Relaxed structures: BiFeO3

Biaxial strain was applied to BiFeO3 in the (001) plane. Positive strain is tensile. Indices refer to the conventional cell of the ordered crystal (P4mm). The atoms and the rest of the lattice relaxed, so that the only stress is the imposed one.

BiFeO3 (P4mm), spin-polarized, unstable to distortion according to a learned potential, relaxed in rev-vdW-DF2 (VASP):
{"group": "P4mm", "cell": {"a": 3.715, "c": 4.749}, "sites": [["Bi", "1a", 0, 0, 0.0382], ["Fe", "1b", 0.5, 0.5, 0.4722], ["O", "1b", 0.5, 0.5, 0.8627], ["O", "2c", 0, 0.5, 0.3345]]}

BiFeO3 (P4mm), -0.8% biaxial strain in the (001) plane, spin-polarized, relaxed in rev-vdW-DF2 (VASP):
{"group": "P4mm", "cell": {"a": 3.685, "c": 4.797}, "sites": [["Bi", "1b", 0.5, 0.5, 0.9622], ["Fe", "1a", 0, 0, 0.5257], ["O", "1a", 0, 0, 0.1383], ["O", "2c", 0, 0.5, 0.6659]]}

BiFeO3 (P4mm), +0.8% biaxial strain in the (001) plane, spin-polarized, relaxed in rev-vdW-DF2 (VASP):
{"group": "P4mm", "cell": {"a": 3.744, "c": 4.7}, "sites": [["Bi", "1b", 0.5, 0.5, 0.9614], ["Fe", "1a", 0, 0, 0.5301], ["O", "1a", 0, 0, 0.1363], ["O", "2c", 0, 0.5, 0.6651]]}

BiFeO3 (P4mm), +1.6% biaxial strain in the (001) plane, spin-polarized, relaxed in rev-vdW-DF2 (VASP):
{"group": "P4mm", "cell": {"a": 3.774, "c": 4.645}, "sites": [["Bi", "1b", 0.5, 0.5, 0.0386], ["Fe", "1a", 0, 0, 0.4674], ["O", "1a", 0, 0, 0.8652], ["O", "2c", 0, 0.5, 0.3354]]}

BiFeO3 (P4mm), +1.6% biaxial strain in the (001) plane, other dimensions held, spin-polarized, relaxed in rev-vdW-DF2 (VASP):
{"group": "P4mm", "cell": {"a": 3.774, "c": 4.749}, "sites": [["Bi", "1b", 0.5, 0.5, 0.0444], ["Fe", "1a", 0, 0, 0.4706], ["O", "1a", 0, 0, 0.8593], ["O", "2c", 0, 0.5, 0.3339]]}
